Relaxed structures: SnGe

Films of SnGe with (11-20) faces were cut to different thicknesses. Hydrogen caps every broken bond. Indices refer to the conventional cell of the ordered crystal (P3m1). On the cubic axes of the simpler crystal in which Ge and Sn aren't told apart, (11-20) is of the type {110}. The in-plane lattice was held at the bulk's, and all atoms relaxed.

SnGe (P3m1), relaxed in PBEsol:
{"group": "P3m1", "cell": {"a": 4.316, "c": 10.717}, "sites": [["Ge", "1a", 0, 0, 0.4936], ["Ge", "1b", "1/3", "2/3", 0.0962], ["Ge", "1c", "2/3", "1/3", 0.1616], ["Sn", "1a", 0, 0, 0.7395], ["Sn", "1b", "1/3", "2/3", 0.8492], ["Sn", "1c", "2/3", "1/3", 0.4099]]}

The (11-20) surface of SnGe (P3m1), 4.3 Å film, hydrogen-capped, relaxed in PBEsol:
24
Lattice="10.7167 0 0 0 7.4752 0 0 0 18.0098" pbc="T T F"
H 2.227 4.671 6.435
H 2.14 0.202 6.547
H 5.927 3.116 6.646
H 5.813 7.12 6.614
H 9.193 1.714 6.763
H 9.473 5.685 6.807
Sn 2.744 3.767 7.815
Sn 1.683 1.186 7.894
Ge 5.368 3.794 7.925
Sn 6.311 6.242 8.021
Ge 9.773 1.143 8.084
Ge 8.943 6.301 8.131
Ge 8.943 2.563 9.879
Ge 9.773 4.881 9.925
Sn 6.311 2.505 9.989
Ge 5.368 0.056 10.085
Sn 1.683 4.924 10.116
Sn 2.744 0.029 10.195
H 9.473 1.947 11.203
H 9.193 5.452 11.247
H 5.813 3.382 11.396
H 5.927 6.854 11.363
H 2.14 3.94 11.463
H 2.227 0.934 11.575

The (11-20) surface of SnGe (P3m1), 6.5 Å film, hydrogen-capped, relaxed in PBEsol:
30
Lattice="10.7167 0 0 0 7.4752 0 0 0 20.1677" pbc="T T F"
H 1.985 0.231 6.425
H 2.314 4.739 6.408
H 5.88 7.052 6.556
H 5.983 3.046 6.711
H 9.056 1.742 6.884
H 9.551 5.71 6.875
Sn 1.622 1.22 7.8
Sn 2.767 3.761 7.765
Ge 5.397 3.761 7.96
Sn 6.34 6.218 8.005
Ge 9.724 1.181 8.173
Ge 8.973 6.287 8.2
Ge 5.364 0.008 10.084
Sn 2.721 0.054 10.084
Sn 6.277 2.488 10.084
Ge 8.95 2.533 10.084
Sn 1.732 4.925 10.084
Ge 9.791 4.928 10.084
Ge 9.724 1.181 11.995
Ge 8.973 6.287 11.968
Ge 5.397 3.761 12.207
Sn 6.34 6.218 12.163
Sn 1.622 1.22 12.367
Sn 2.767 3.761 12.403
H 9.056 1.742 13.283
H 9.551 5.71 13.293
H 5.983 3.046 13.457
H 5.88 7.052 13.612
H 1.985 0.231 13.742
H 2.314 4.739 13.76

The (11-20) surface of SnGe (P3m1), 8.6 Å film, hydrogen-capped, relaxed in PBEsol:
36
Lattice="10.7167 0 0 0 7.4752 0 0 0 22.3257" pbc="T T F"
H 2.368 4.739 6.341
H 1.897 0.248 6.351
H 5.9 7.044 6.554
H 5.992 3.035 6.715
H 8.995 1.755 6.972
H 9.614 5.7 6.965
Sn 1.601 1.232 7.746
Sn 2.766 3.764 7.719
Ge 5.402 3.75 7.964
Sn 6.356 6.206 8.002
Ge 9.718 1.19 8.231
Ge 8.977 6.29 8.258
Sn 2.74 0.042 9.998
Sn 1.703 4.943 10.023
Sn 6.284 2.487 10.104
Ge 5.381 7.474 10.08
Ge 8.966 2.517 10.175
Ge 9.763 4.952 10.172
Ge 9.763 1.214 12.153
Ge 5.381 3.737 12.246
Sn 6.284 6.224 12.222
Ge 8.966 6.255 12.15
Sn 1.703 1.205 12.303
Sn 2.74 3.78 12.327
Ge 8.977 2.552 14.068
Ge 9.718 4.927 14.095
Sn 6.356 2.468 14.324
Ge 5.402 0.013 14.362
Sn 2.766 0.026 14.607
Sn 1.601 4.97 14.58
H 9.614 1.962 15.361
H 8.995 5.492 15.354
H 5.992 6.772 15.61
H 5.9 3.307 15.772
H 2.368 1.001 15.985
H 1.897 3.985 15.975
